Relaxed structures: Ge

Films of Ge with (11-20) faces were cut to different thicknesses. Hydrogen caps every broken bond. The in-plane lattice was held at the bulk's, and all atoms relaxed.

The (11-20) surface of Ge (P63/mmc), 6.1 Å film, hydrogen-capped, relaxed in PBE (Quantum ESPRESSO):
20
Lattice="6.6928 0 0 0 7.0334 0 0 0 19.6093" pbc="T T F"
H 0.058 1.876 6.546
H 3.288 1.876 6.546
H 3.405 5.158 6.546
H 6.634 5.158 6.546
Ge 3.783 1.152 7.83
Ge 6.256 1.152 7.83
Ge 0.437 5.881 7.83
Ge 2.909 5.881 7.83
Ge 0.424 2.353 9.805
Ge 2.922 2.353 9.805
Ge 3.771 4.681 9.805
Ge 6.268 4.681 9.805
Ge 3.783 1.152 11.78
Ge 6.256 1.152 11.78
Ge 0.437 5.881 11.78
Ge 2.909 5.881 11.78
H 0.058 1.876 13.063
H 3.288 1.876 13.063
H 3.405 5.158 13.063
H 6.634 5.158 13.063
